Computed properties of Sn4CdSTe4 (R3m)

Sn4CdSTe4 was derived from Sn4GeSTe4 (R3m; itself made from Sn4GeSeTe4 by substitution) by replacing Ge by Cd.

How was it computed?
Structure relaxed by PBE in the program VASP. Relaxed separately: the machine-learned potential SevenNet-0.

Computing times, on virtual CPUs of a shared server
Method | k-points | One run
PBE (VASP) | 7×7×7 | 4.7 min on 2 CPUs
SevenNet-0 | n/a | under 1 s on 1 CPU
One run is the wall time to compute the 10-atom cell from scratch, at fixed geometry with those k-points, plus any analysis of its bands, orbitals and charges, which differs between methods.

Spin-orbit coupling is left out of the properties listed below, though the crystal holds Te. The formation energy's elemental references include the S8 molecule.

Where are the atoms?
The crystal is trigonal (R3m). Its primitive cell in extended XYZ format, in Å:
10
Lattice="0.5221 -3.7962 2.2124 -0.5221 3.7962 2.2124 -17.5488 -3.7026 -2.2124" pbc="T T T"
S -1.52 -1.498 2.212
Cd -0.218 -0.03 0
Sn -3.298 0.836 2.212
Sn -6.716 -2.213 2.212
Sn -10.653 -1.465 0
Sn -14.052 -4.511 0
Te -5.068 -0.697 0
Te -8.996 0.052 2.212
Te -12.39 -2.993 2.212
Te -16.32 -2.244 0

Cd has 3 S at 2.96 and 3 Te at 3.03 Å.

What is known of its stability?
At 0 K, SevenNet-0 finds it unstable, with imaginary vibration at the zone centre (down to 75i cm⁻¹).

What does the calculation predict?
Band gap (eV): PBE gives 0.16
Formation energy (eV/atom): PBE gives −0.293, SevenNet-0 gives −0.331
Volume per atom (Å³): PBE gives 30.33, SevenNet-0 gives 30.10